Relaxed structures: SrGaGeH

Biaxial strain was applied to SrGaGeH in the (0001) plane. Positive strain is tensile. The atoms and the rest of the lattice relaxed, so that the only stress is the imposed one.

SrGaGeH (P3m1), relaxed in MS2 (GPAW):
{"group": "P3m1", "cell": {"a": 4.218, "c": 4.965}, "sites": [["Ga", "1a", 0, 0, 0.5545], ["Ge", "1b", "1/3", "2/3", 0.4391], ["H", "1a", 0, 0, 0.9139], ["Sr", "1c", "2/3", "1/3", 0.9982]]}

SrGaGeH (P3m1), relaxed in vdW-DF-C09 (SIESTA):
{"group": "P3m1", "cell": {"a": 4.23, "c": 4.883}, "sites": [["Ga", "1a", 0, 0, 0.558], ["Ge", "1b", "1/3", "2/3", 0.4309], ["H", "1a", 0, 0, 0.9191], ["Sr", "1c", "2/3", "1/3", 0.9977]]}

SrGaGeH (P3m1), +1% biaxial strain in the (0001) plane, relaxed in PBEsol (Quantum ESPRESSO):
{"group": "P3m1", "cell": {"a": 4.24, "c": 4.825}, "sites": [["Ga", "1a", 0, 0, 0.5551], ["Ge", "1b", "1/3", "2/3", 0.4356], ["H", "1a", 0, 0, 0.9166], ["Sr", "1c", "2/3", "1/3", 0.9983]]}

SrGaGeH (P3m1), +1% biaxial strain in the (0001) plane, relaxed in MS2 (GPAW):
{"group": "P3m1", "cell": {"a": 4.26, "c": 4.933}, "sites": [["Ga", "1a", 0, 0, 0.5541], ["Ge", "1b", "1/3", "2/3", 0.4384], ["H", "1a", 0, 0, 0.9151], ["Sr", "1c", "2/3", "1/3", 0.998]]}

SrGaGeH (P3m1), +1% biaxial strain in the (0001) plane, relaxed in vdW-DF-C09 (SIESTA):
{"group": "P3m1", "cell": {"a": 4.272, "c": 4.851}, "sites": [["Ga", "1a", 0, 0, 0.5573], ["Ge", "1b", "1/3", "2/3", 0.4304], ["H", "1a", 0, 0, 0.9206], ["Sr", "1c", "2/3", "1/3", 0.9973]]}

SrGaGeH (P3m1), +2% biaxial strain in the (0001) plane, relaxed in PBEsol (Quantum ESPRESSO):
{"group": "P3m1", "cell": {"a": 4.282, "c": 4.796}, "sites": [["Ga", "1a", 0, 0, 0.5545], ["Ge", "1b", "1/3", "2/3", 0.4349], ["H", "1a", 0, 0, 0.9179], ["Sr", "1c", "2/3", "1/3", 0.9982]]}

SrGaGeH (P3m1), +2% biaxial strain in the (0001) plane, relaxed in MS2 (GPAW):
{"group": "P3m1", "cell": {"a": 4.303, "c": 4.903}, "sites": [["Ga", "1a", 0, 0, 0.5536], ["Ge", "1b", "1/3", "2/3", 0.4378], ["H", "1a", 0, 0, 0.9161], ["Sr", "1c", "2/3", "1/3", 0.9981]]}

SrGaGeH (P3m1), +2% biaxial strain in the (0001) plane, relaxed in vdW-DF-C09 (SIESTA):
{"group": "P3m1", "cell": {"a": 4.314, "c": 4.82}, "sites": [["Ga", "1a", 0, 0, 0.5568], ["Ge", "1b", "1/3", "2/3", 0.4299], ["H", "1a", 0, 0, 0.9221], ["Sr", "1c", "2/3", "1/3", 0.9969]]}

SrGaGeH (P3m1), +3% biaxial strain in the (0001) plane, relaxed in PBEsol (Quantum ESPRESSO):
{"group": "P3m1", "cell": {"a": 4.324, "c": 4.765}, "sites": [["Ga", "1a", 0, 0, 0.5542], ["Ge", "1b", "1/3", "2/3", 0.4339], ["H", "1a", 0, 0, 0.9194], ["Sr", "1c", "2/3", "1/3", 0.9981]]}

SrGaGeH (P3m1), +3% biaxial strain in the (0001) plane, relaxed in MS2 (GPAW):
{"group": "P3m1", "cell": {"a": 4.345, "c": 4.873}, "sites": [["Ga", "1a", 0, 0, 0.5532], ["Ge", "1b", "1/3", "2/3", 0.4369], ["H", "1a", 0, 0, 0.9175], ["Sr", "1c", "2/3", "1/3", 0.9981]]}

SrGaGeH (P3m1), +3% biaxial strain in the (0001) plane, relaxed in vdW-DF-C09 (SIESTA):
{"group": "P3m1", "cell": {"a": 4.357, "c": 4.792}, "sites": [["Ga", "1a", 0, 0, 0.557], ["Ge", "1b", "1/3", "2/3", 0.428], ["H", "1a", 0, 0, 0.9239], ["Sr", "1c", "2/3", "1/3", 0.9967]]}

SrGaGeH (P3m1), +3% biaxial strain in the (0001) plane, other dimensions held, relaxed in PBEsol (Quantum ESPRESSO):
{"group": "P3m1", "cell": {"a": 4.324, "c": 4.859}, "sites": [["Ga", "1a", 0, 0, 0.5558], ["Ge", "1b", "1/3", "2/3", 0.4352], ["H", "1a", 0, 0, 0.9152], ["Sr", "1c", "2/3", "1/3", 0.9994]]}

SrGaGeH (P3m1), +3% biaxial strain in the (0001) plane, other dimensions held, relaxed in MS2 (GPAW):
{"group": "P3m1", "cell": {"a": 4.345, "c": 4.965}, "sites": [["Ga", "1a", 0, 0, 0.5547], ["Ge", "1b", "1/3", "2/3", 0.4383], ["H", "1a", 0, 0, 0.9137], ["Sr", "1c", "2/3", "1/3", 0.9989]]}

SrGaGeH (P3m1), +3% biaxial strain in the (0001) plane, other dimensions held, relaxed in vdW-DF-C09 (SIESTA):
{"group": "P3m1", "cell": {"a": 4.357, "c": 4.883}, "sites": [["Ga", "1a", 0, 0, 0.5582], ["Ge", "1b", "1/3", "2/3", 0.4294], ["H", "1a", 0, 0, 0.9197], ["Sr", "1c", "2/3", "1/3", 0.9983]]}
